Relaxed structures: Zr4P3S

One point defect at a time was put into Zr4P3S: P vacancy (site 2 of 2); S vacancy; P-on-S antisite. The perfect cell has 32 atoms. Its lattice was held, and the atoms relaxed.

Zr4P3S (R-3m), relaxed in r2SCAN:
{"group": "R-3m", "cell": {"a": 3.732, "c": 36.893}, "sites": [["P", "3a", 0, 0, 0], ["P", "6c", 0, 0, 0.2503], ["S", "3b", 0, 0, 0.5], ["Zr", "6c", 0, 0, 0.1206], ["Zr", "6c", 0, 0, 0.377]]}

Zr4P3S (R-3m), relaxed in PBEsol:
{"group": "R-3m", "cell": {"a": 3.692, "c": 36.42}, "sites": [["P", "3a", 0, 0, 0], ["P", "6c", 0, 0, 0.2502], ["S", "3b", 0, 0, 0.5], ["Zr", "6c", 0, 0, 0.1216], ["Zr", "6c", 0, 0, 0.3769]]}

A neutral P vacancy (site 2 of 2) in Zr4P3S (R-3m), 32-atom cell, relaxed in r2SCAN:
{"group": "R3m", "cell": {"a": 7.465, "c": 36.893}, "sites": [["P", "3a", 0, 0, 0.5007], ["P", "3a", 0, 0, 0.7481], ["P", "9b", 0.1668, 0.3336, 0.5833], ["P", "9b", 0.1673, 0.3346, 0.0838], ["P", "9b", 0.1679, 0.3357, 0.834], ["S", "3a", 0, 0, 0.9983], ["S", "9b", 0.0021, 0.501, 0.9994], ["Zr", "3a", 0, 0, 0.123], ["Zr", "3a", 0, 0, 0.3791], ["Zr", "3a", 0, 0, 0.6205], ["Zr", "3a", 0, 0, 0.8773], ["Zr", "9b", 0.0036, 0.5018, 0.1253], ["Zr", "9b", 0.0207, 0.5104, 0.6247], ["Zr", "9b", 0.1733, 0.3466, 0.2078], ["Zr", "9b", 0.178, 0.3559, 0.7094]]}

A neutral P vacancy (site 2 of 2) in Zr4P3S (R-3m), 32-atom cell, relaxed in PBEsol:
{"group": "R3m", "cell": {"a": 7.383, "c": 36.42}, "sites": [["P", "3a", 0, 0, 0.7515], ["P", "3a", 0, 0, 0.9993], ["P", "9b", 0.0004, 0.5002, 0.75], ["P", "9b", 0.0007, 0.5003, 0.2498], ["P", "9b", 0.0022, 0.5011, 0.9993], ["S", "3a", 0, 0, 0.5012], ["S", "9b", 0.1677, 0.3354, 0.8341], ["Zr", "3a", 0, 0, 0.1227], ["Zr", "3a", 0, 0, 0.3762], ["Zr", "3a", 0, 0, 0.6233], ["Zr", "3a", 0, 0, 0.878], ["Zr", "9b", 0.0123, 0.5062, 0.6257], ["Zr", "9b", 0.0153, 0.5076, 0.1253], ["Zr", "9b", 0.1684, 0.3368, 0.7077], ["Zr", "9b", 0.1765, 0.353, 0.2073]]}

A neutral S vacancy in Zr4P3S (R-3m), 32-atom cell, relaxed in r2SCAN:
{"group": "R-3m", "cell": {"a": 7.465, "c": 36.893}, "sites": [["P", "3b", 0, 0, 0.5], ["P", "6c", 0, 0, 0.2504], ["P", "9d", 0, 0.5, 0.5], ["P", "18h", 0.0037, 0.5019, 0.749], ["S", "9e", 0, 0.5, 0], ["Zr", "6c", 0, 0, 0.123], ["Zr", "6c", 0, 0, 0.3788], ["Zr", "18h", 0.0018, 0.5009, 0.1229], ["Zr", "18h", 0.0097, 0.5049, 0.3777]]}

A neutral S vacancy in Zr4P3S (R-3m), 32-atom cell, relaxed in PBEsol:
{"group": "R-3m", "cell": {"a": 7.383, "c": 36.42}, "sites": [["P", "3b", 0, 0, 0.5], ["P", "6c", 0, 0, 0.2504], ["P", "9d", 0, 0.5, 0.5], ["P", "18h", 0.0036, 0.5018, 0.7489], ["S", "9e", 0, 0.5, 0], ["Zr", "6c", 0, 0, 0.1232], ["Zr", "6c", 0, 0, 0.3775], ["Zr", "18h", 0.002, 0.501, 0.123], ["Zr", "18h", 0.0103, 0.5051, 0.3769]]}

A neutral P-on-S antisite in Zr4P3S (R-3m), 32-atom cell, relaxed in r2SCAN:
{"group": "R-3m", "cell": {"a": 7.465, "c": 36.893}, "sites": [["P", "3a", 0, 0, 0], ["P", "3b", 0, 0, 0.5], ["P", "6c", 0, 0, 0.2511], ["P", "9d", 0, 0.5, 0.5], ["P", "18h", 0.001, 0.5005, 0.2495], ["S", "9e", 0, 0.5, 0], ["Zr", "6c", 0, 0, 0.1229], ["Zr", "6c", 0, 0, 0.3795], ["Zr", "18h", 0.0026, 0.5013, 0.1233], ["Zr", "18h", 0.0149, 0.5075, 0.6221]]}

A neutral P-on-S antisite in Zr4P3S (R-3m), 32-atom cell, relaxed in PBEsol:
{"group": "R-3m", "cell": {"a": 7.383, "c": 36.42}, "sites": [["P", "3a", 0, 0, 0], ["P", "3b", 0, 0, 0.5], ["P", "6c", 0, 0, 0.251], ["P", "9d", 0, 0.5, 0.5], ["P", "18h", 0.0009, 0.5004, 0.2496], ["S", "9e", 0, 0.5, 0], ["Zr", "6c", 0, 0, 0.1231], ["Zr", "6c", 0, 0, 0.3786], ["Zr", "18h", 0.0015, 0.5008, 0.1234], ["Zr", "18h", 0.0117, 0.5059, 0.6227]]}
